Relaxed structures: TaGaOCl4

Sheets with different numbers of (100) layers were taken from layered TaGaOCl4, stacked as in the bulk. Indices refer to the conventional cell of the ordered crystal (C2). Each sheet stands free in vacuum, and its atoms and in-plane lattice relaxed.

TaGaOCl4 (C2), relaxed in rVV10:
{"group": "C2", "cell": {"a": 12.207, "b": 3.904, "c": 7.122, "beta": 107.61}, "sites": [["Cl", "4c", 0.1424, 0.6037, 0.3278], ["Cl", "4c", 0.1468, 0.6047, 0.8158], ["Ga", "2a", 0, 0.0787, 0], ["O", "2b", 0, 0.0969, 0.5], ["Ta", "2b", 0, 0.5769, 0.5]]}

A sheet of TaGaOCl4 (C2), 1 layer, relaxed in r2SCAN+rVV10:
7
Lattice="7.0425 0 0 0 3.8698 0 0 0 16.4141" pbc="T T F"
Cl 1.821 2.387 6.536
Cl 5.221 2.387 6.536
Ga 0 0.066 8.207
O 3.521 0.41 8.207
Ta 3.521 2.24 8.207
Cl 1.821 2.387 9.878
Cl 5.221 2.387 9.878

A sheet of TaGaOCl4 (C2), 1 layer, relaxed in rVV10:
7
Lattice="7.0955 0 0 0 3.8977 0 0 0 16.4141" pbc="T T F"
Cl 1.824 2.354 6.516
Cl 5.271 2.354 6.516
Ga 0 0.302 8.207
O 3.548 0.379 8.207
Ta 3.548 2.257 8.207
Cl 1.825 2.354 9.899
Cl 5.271 2.354 9.898

A sheet of TaGaOCl4 (C2), 2 layers, relaxed in r2SCAN+rVV10:
14
Lattice="7.0634 0 0 0 3.8614 0 0 0 22.2347" pbc="T T F"
Cl 1.809 2.371 6.541
Cl 5.226 2.373 6.508
Ta 3.538 2.24 8.139
O 3.528 0.402 8.208
Ga 0.009 0.123 8.432
Cl 5.246 2.363 9.844
Cl 1.851 2.367 9.886
Cl 7.039 0.437 12.349
Cl 3.644 0.432 12.39
Ga 1.818 2.054 13.803
O 5.362 2.333 14.027
Ta 5.352 0.309 14.095
Cl 0.018 0.44 15.693
Cl 3.664 0.442 15.727

A sheet of TaGaOCl4 (C2), 2 layers, relaxed in rVV10:
14
Lattice="7.1351 0 0 0 3.8922 0 0 0 22.2347" pbc="T T F"
Cl 1.809 2.343 6.527
Cl 5.285 2.342 6.483
Ta 3.576 2.262 8.131
O 3.561 0.375 8.199
Ga 0.019 0.335 8.472
Cl 1.868 2.34 9.91
Cl 5.297 2.339 9.864
Cl 7.112 0.394 12.325
Cl 3.683 0.393 12.371
Ga 1.826 2.281 13.762
O 5.419 2.321 14.035
Ta 5.404 0.316 14.104
Cl 0.036 0.397 15.707
Cl 3.695 0.395 15.752

A sheet of TaGaOCl4 (C2), 3 layers, relaxed in r2SCAN+rVV10:
21
Lattice="7.0617 0 0 0 3.8658 0 0 0 28.0552" pbc="T T F"
Cl 1.809 2.381 6.529
Cl 5.224 2.384 6.507
Ta 3.529 2.235 8.137
O 3.525 0.406 8.2
Ga 7.058 0.117 8.404
Cl 5.238 2.373 9.842
Cl 1.844 2.377 9.875
Cl 7.039 0.441 12.336
Cl 3.625 0.434 12.393
Ta 5.357 0.3 14.028
Ga 1.826 2.028 14.028
O 5.357 2.331 14.028
Cl 0.027 0.434 15.662
Cl 3.675 0.441 15.72
Cl 1.808 2.377 18.181
Cl 5.476 2.373 18.213
Ga 3.656 0.117 19.651
O 0.127 0.406 19.855
Ta 0.123 2.235 19.918
Cl 1.843 2.381 21.527
Cl 5.489 2.384 21.548

A sheet of TaGaOCl4 (C2), 3 layers, relaxed in rVV10:
21
Lattice="7.1233 0 0 0 3.8978 0 0 0 28.0552" pbc="T T F"
Cl 1.825 2.352 6.516
Cl 5.295 2.352 6.488
Ta 3.578 2.258 8.135
O 3.569 0.377 8.197
Ga 0.022 0.322 8.429
Cl 1.869 2.349 9.897
Cl 5.302 2.347 9.864
Cl 7.112 0.403 12.318
Cl 3.65 0.4 12.374
Ta 5.404 0.306 14.028
Ga 1.842 2.263 14.028
O 5.404 2.324 14.028
Cl 0.034 0.4 15.681
Cl 3.695 0.403 15.737
Cl 1.815 2.349 18.159
Cl 5.505 2.347 18.191
Ga 3.662 0.322 19.627
O 0.115 0.377 19.859
Ta 0.106 2.258 19.92
Cl 1.859 2.352 21.54
Cl 5.512 2.352 21.567
